Relaxed structures: Nb2N

One point defect at a time was put into Nb2N: N vacancy (site 2 of 2); Nb vacancy; O interstitial. The perfect cell has 27 atoms. Its lattice was held, and the atoms relaxed.

A neutral N vacancy (site 2 of 2) in Nb2N (P-31m), 27-atom cell, relaxed in PBE (Quantum ESPRESSO):
{"group": "R-3m", "cell": {"a": 9.2, "c": 14.993}, "sites": [["N", "6c", 0, 0, 0.3333], ["N", "18g", 0, 0.3346, 0.5], ["Nb", "18h", 0.1068, 0.5534, 0.7481], ["Nb", "18h", 0.1103, 0.5551, 0.083], ["Nb", "18h", 0.1108, 0.2215, 0.7501]]}

A neutral Nb vacancy in Nb2N (P-31m), 27-atom cell, relaxed in PBE (Quantum ESPRESSO):
26
Lattice="5.3117 0 4.9976 -2.6559 4.6001 4.9976 -2.6559 -4.6001 4.9976" pbc="T T T"
Nb -0.884 -1.505 3.787
Nb 1.746 0.013 3.787
N 0.009 -0.015 5.006
N -2.633 4.56 4.973
Nb -1.78 -3.02 6.226
Nb 3.506 0.031 6.226
Nb -1.758 0.061 6.172
Nb 0.826 1.553 6.172
Nb 0.907 -1.57 6.259
Nb -1.811 3.137 6.339
N -0.009 -3.088 7.512
N -2.606 -1.51 7.457
N 2.679 -1.536 7.512
N -2.664 1.538 7.516
N 2.611 1.502 7.457
N 0 3.076 7.516
Nb -3.49 -0.031 8.712
Nb 1.772 3.007 8.712
Nb 1.784 -3.09 8.754
Nb -0.908 -1.548 8.752
Nb 1.795 0.012 8.752
Nb -0.882 1.528 8.768
N 0.015 -0.026 10.002
Nb -1.779 -0.009 11.241
Nb 0.898 1.536 11.241
Nb 0.889 -1.54 11.296

A neutral O interstitial in Nb2N (P-31m), 27-atom cell, relaxed in PBE (Quantum ESPRESSO):
{"group": "R-3m", "cell": {"a": 9.2, "c": 14.993}, "sites": [["N", "3a", 0, 0, 0], ["N", "6c", 0, 0, 0.3291], ["N", "18g", 0, 0.3305, 0.5], ["Nb", "18h", 0.109, 0.5545, 0.079], ["Nb", "18h", 0.1099, 0.2199, 0.0835], ["Nb", "18h", 0.1102, 0.5551, 0.4174], ["O", "3b", 0, 0, 0.5]]}
